Relaxed structures: Y3IrCuNiAl3

In Y3IrCuNiAl3, every Y atom was replaced by Sc, La or Er. Each began in the structure of Y3IrCuNiAl3, and the atoms and the lattice relaxed within its symmetry.

Y3IrCuNiAl3 (P-62m), relaxed in SOGGA (VASP):
{"group": "P-62m", "cell": {"a": 6.852, "c": 8.13}, "sites": [["Al", "3f", 0, 0.7638, 0], ["Al", "3g", 0, 0.7649, 0.5], ["Cu", "2c", "1/3", "2/3", 0], ["Ir", "2e", 0, 0, 0.2495], ["Ni", "2d", "1/3", "2/3", 0.5], ["Y", "6i", 0, 0.4206, 0.2609]]}

Sc3IrCuNiAl3 (P-62m), relaxed in PBEsol (VASP):
{"group": "P-62m", "cell": {"a": 6.588, "c": 7.895}, "sites": [["Al", "3f", 0, 0.7515, 0], ["Al", "3g", 0, 0.7534, 0.5], ["Cu", "2c", "1/3", "2/3", 0], ["Ir", "2e", 0, 0, 0.2491], ["Ni", "2d", "1/3", "2/3", 0.5], ["Sc", "6i", 0, 0.4163, 0.2631]]}

Sc3IrCuNiAl3 (P-62m), relaxed in SOGGA (VASP):
{"group": "P-62m", "cell": {"a": 6.558, "c": 7.93}, "sites": [["Al", "3f", 0, 0.7524, 0], ["Al", "3g", 0, 0.7541, 0.5], ["Cu", "2c", "1/3", "2/3", 0], ["Ir", "2e", 0, 0, 0.2492], ["Ni", "2d", "1/3", "2/3", 0.5], ["Sc", "6i", 0, 0.4169, 0.2624]]}

La3IrCuNiAl3 (P-62m), relaxed in PBEsol (VASP):
{"group": "P-62m", "cell": {"a": 7.033, "c": 8.469}, "sites": [["Al", "3f", 0, 0.7745, 0], ["Al", "3g", 0, 0.7744, 0.5], ["Cu", "2c", "1/3", "2/3", 0], ["Ir", "2e", 0, 0, 0.2496], ["La", "6i", 0, 0.426, 0.2598], ["Ni", "2d", "1/3", "2/3", 0.5]]}

La3IrCuNiAl3 (P-62m), relaxed in SOGGA (VASP):
{"group": "P-62m", "cell": {"a": 6.982, "c": 8.483}, "sites": [["Al", "3f", 0, 0.7737, 0], ["Al", "3g", 0, 0.7737, 0.5], ["Cu", "2c", "1/3", "2/3", 0], ["Ir", "2e", 0, 0, 0.2497], ["La", "6i", 0, 0.4265, 0.2596], ["Ni", "2d", "1/3", "2/3", 0.5]]}

Sc3IrCuNiAl3 (P-62m), held on the lattice of Y3IrCuNiAl3, relaxed in r2SCAN (VASP):
{"group": "P-62m", "cell": {"a": 6.929, "c": 8.2}, "sites": [["Al", "3f", 0, 0.7587, 0], ["Al", "3g", 0, 0.7578, 0.5], ["Cu", "2c", "1/3", "2/3", 0], ["Ir", "2e", 0, 0, 0.2492], ["Ni", "2d", "1/3", "2/3", 0.5], ["Sc", "6i", 0, 0.4087, 0.27]]}

Sc3IrCuNiAl3 (P-62m), held on the lattice of Y3IrCuNiAl3, relaxed in PBEsol (VASP):
{"group": "P-62m", "cell": {"a": 6.9, "c": 8.071}, "sites": [["Al", "3f", 0, 0.7551, 0], ["Al", "3g", 0, 0.7542, 0.5], ["Cu", "2c", "1/3", "2/3", 0], ["Ir", "2e", 0, 0, 0.2498], ["Ni", "2d", "1/3", "2/3", 0.5], ["Sc", "6i", 0, 0.4084, 0.2693]]}

Sc3IrCuNiAl3 (P-62m), held on the lattice of Y3IrCuNiAl3, relaxed in SOGGA (VASP):
{"group": "P-62m", "cell": {"a": 6.852, "c": 8.13}, "sites": [["Al", "3f", 0, 0.7557, 0], ["Al", "3g", 0, 0.7552, 0.5], ["Cu", "2c", "1/3", "2/3", 0], ["Ir", "2e", 0, 0, 0.2498], ["Ni", "2d", "1/3", "2/3", 0.5], ["Sc", "6i", 0, 0.4092, 0.2679]]}
